Relaxed structures: Ag3GaAl2

Films of Ag3GaAl2 with (010) faces were cut to different thicknesses. Each has the bulk's composition, and bare surfaces. Indices refer to the conventional cell of the ordered crystal (Pmmn). The in-plane lattice was held at the bulk's, and all atoms relaxed.

Ag3GaAl2 (Pmmn), relaxed in PBEsol:
{"group": "Pmmn", "origin": 2, "cell": {"a": 4.726, "b": 8.734, "c": 4.716}, "sites": [["Ag", "2a", 0.25, 0.25, 0.0954], ["Ag", "4e", 0.25, 0.58, 0.1076], ["Al", "4e", 0.25, 0.0858, 0.5957], ["Ga", "2b", 0.25, 0.75, 0.6001]]}

The (010) surface of Ag3GaAl2 (Pmmn), 4.4 Å film, relaxed in r2SCAN:
6
Lattice="4.7772 0 0 0 4.7277 0 0 0 15.9726" pbc="T T F"
Ag 0.633 0 6.569
Al 1.818 2.364 6.606
Ga 2.956 0 7.986
Ag 4.216 2.364 7.986
Ag 0.633 0 9.403
Al 1.818 2.364 9.366

The (010) surface of Ag3GaAl2 (Pmmn), 4.4 Å film, relaxed in PBEsol:
6
Lattice="4.7162 0 0 0 4.7262 0 0 0 15.9726" pbc="T T F"
Ag 0.629 0 6.585
Al 1.787 2.363 6.596
Ga 2.937 0 7.986
Ag 4.152 2.363 7.986
Ag 0.629 0 9.387
Al 1.787 2.363 9.377

The (010) surface of Ag3GaAl2 (Pmmn), 8.7 Å film, relaxed in r2SCAN:
12
Lattice="4.7772 0 0 0 4.7277 0 0 0 20.3459" pbc="T T F"
Ag 0.539 0 6.617
Al 1.784 2.364 6.711
Ga 2.867 0 7.8
Ag 4.209 2.364 7.916
Ag 0.514 0 9.485
Al 1.91 2.364 9.51
Al 2.867 0 10.836
Ag 4.264 2.364 10.861
Ag 0.568 0 12.429
Ga 1.91 2.364 12.546
Al 2.993 0 13.635
Ag 4.238 2.364 13.729

The (010) surface of Ag3GaAl2 (Pmmn), 8.7 Å film, relaxed in PBEsol:
12
Lattice="4.7162 0 0 0 4.7262 0 0 0 20.3459" pbc="T T F"
Ag 0.541 0 6.642
Al 1.76 2.363 6.675
Ga 2.85 0 7.817
Ag 4.153 2.363 7.937
Ag 0.517 0 9.489
Al 1.874 2.363 9.497
Al 2.842 0 10.849
Ag 4.199 2.363 10.857
Ag 0.563 0 12.409
Ga 1.866 2.363 12.529
Al 2.956 0 13.671
Ag 4.175 2.363 13.704

The (010) surface of Ag3GaAl2 (Pmmn), 13.1 Å film, relaxed in r2SCAN:
18
Lattice="4.7772 0 0 0 4.7277 0 0 0 24.7193" pbc="T T F"
Ag 0.599 0 6.623
Al 1.881 2.364 6.684
Ga 2.92 0 7.838
Ag 4.285 2.364 7.923
Ag 0.522 0 9.487
Al 1.931 2.364 9.45
Al 2.83 0 10.916
Ag 4.249 2.364 10.876
Ag 0.426 0 12.36
Ga 1.879 2.364 12.36
Al 2.83 0 13.803
Ag 4.249 2.364 13.843
Ag 0.522 0 15.232
Al 1.931 2.364 15.269
Ag 4.285 2.364 16.796
Ga 2.92 0 16.881
Al 1.881 2.364 18.036
Ag 0.599 0 18.096

The (010) surface of Ag3GaAl2 (Pmmn), 13.1 Å film, relaxed in PBEsol:
18
Lattice="4.7162 0 0 0 4.7262 0 0 0 24.7193" pbc="T T F"
Ag 0.588 0 6.666
Al 1.84 2.363 6.671
Ga 2.892 0 7.863
Ag 4.218 2.363 7.949
Ag 0.521 0 9.502
Al 1.893 2.363 9.452
Al 2.813 0 10.916
Ag 4.195 2.363 10.888
Ag 0.44 0 12.36
Ga 1.855 2.363 12.36
Al 2.813 0 13.803
Ag 4.195 2.363 13.831
Ag 0.521 0 15.217
Al 1.893 2.363 15.267
Ag 4.218 2.363 16.771
Ga 2.892 0 16.856
Al 1.84 2.363 18.049
Ag 0.588 0 18.053

The (010) surface of Ag3GaAl2 (Pmmn), 17.5 Å film, relaxed in r2SCAN:
24
Lattice="4.7772 0 0 0 4.7277 0 0 0 29.0927" pbc="T T F"
Ag 0.595 0 6.617
Al 1.861 2.364 6.702
Ga 2.924 0 7.824
Ag 4.278 2.364 7.916
Ag 0.532 0 9.477
Al 1.937 2.364 9.457
Al 2.846 0 10.864
Ag 4.264 2.364 10.873
Ag 0.442 0 12.347
Ga 1.91 2.364 12.383
Al 2.829 0 13.748
Ag 4.264 2.364 13.854
Ag 0.513 0 15.239
Al 1.948 2.364 15.345
Ga 2.867 0 16.71
Ag 4.335 2.364 16.746
Ag 0.513 0 18.22
Al 1.931 2.364 18.229
Al 2.84 0 19.635
Ag 4.245 2.364 19.615
Ag 0.5 0 21.177
Ga 1.854 2.364 21.269
Al 2.916 0 22.391
Ag 4.182 2.364 22.475

The (010) surface of Ag3GaAl2 (Pmmn), 17.5 Å film, relaxed in PBEsol:
24
Lattice="4.7162 0 0 0 4.7262 0 0 0 29.0927" pbc="T T F"
Ag 0.591 0 6.667
Al 1.824 2.363 6.693
Ga 2.903 0 7.852
Ag 4.214 2.363 7.95
Ag 0.533 0 9.499
Al 1.899 2.363 9.464
Al 2.826 0 10.882
Ag 4.206 2.363 10.895
Ag 0.454 0 12.357
Ga 1.879 2.363 12.39
Al 2.81 0 13.759
Ag 4.208 2.363 13.851
Ag 0.508 0 15.241
Al 1.906 2.363 15.334
Ga 2.837 0 16.703
Ag 4.262 2.363 16.735
Ag 0.51 0 18.198
Al 1.89 2.363 18.21
Al 2.817 0 19.629
Ag 4.183 2.363 19.594
Ag 0.502 0 21.142
Ga 1.814 2.363 21.241
Al 2.892 0 22.4
Ag 4.125 2.363 22.426
